PtFe3SiS2 (R-3m)

PtFe3SiS2 was built from PtCo3SnS2 (R-3m; itself made from Co3Sn2S2 by substitution) by replacing Sn by Si, then replacing Co by Fe.

How was it computed?
The geometry is from PBEsol (VASP, 450 eV cutoff) under symmetry constraints. Values from the machine-learned potential PET-OMat-S follow a separate relaxation.

Computing times, on virtual CPUs of a shared server
Method | k-points | One run
PBEsol (VASP) | 9×9×9 | 2.7 min on 6 CPUs
PET-OMat-S | n/a | under 1 s on 1 CPU
One run is the wall time to compute the 7-atom cell from scratch, at fixed geometry with those k-points, plus any analysis of its bands, orbitals and charges, which differs between methods.

A machine-learned potential finds that this structure, once disturbed, distorts and gains at least 39 meV per atom. The density of states is a broadened average over interpolated bands, and can be 20% or more from the value at the Fermi level itself. The formation energy's elemental references include the S8 molecule. Bulk PtFe3SiS2 was computed with parallel spins. At its relaxed geometry under PBEsol, one antiparallel start ends about 145 meV per magnetic atom higher, and no other order was tried.

Where are the atoms?
The crystal is trigonal, R-3m (No. 166, hexagonal axes), with a = 4.853 Å, c = 13.969 Å. Its sites are S 6c (0, 0, 0.2872); Fe 9d (0, 1/2, 1/2); Si 3b (0, 0, 1/2); Pt 3a (0, 0, 0).

What does the calculation predict?
Property | Method and value
Formation energy (eV/atom) | PBEsol gives −0.131, PET-OMat-S gives −0.076
Spin moment per atom (μB) | PBEsol gives 0.82
Volume per atom (Å³) | PBEsol gives 13.57, PET-OMat-S gives 13.39
Bulk modulus (GPa) | PET-OMat-S gives 121
Density of states at E_F (states/eV per atom) | PBEsol gives 0.85

It has no band gap in PBEsol, and the states at the Fermi level are mainly Fe d.

What is known of its stability?
At 0 K, PET-OMat-S finds it unstable, with imaginary vibration at the zone centre (down to 91i cm⁻¹).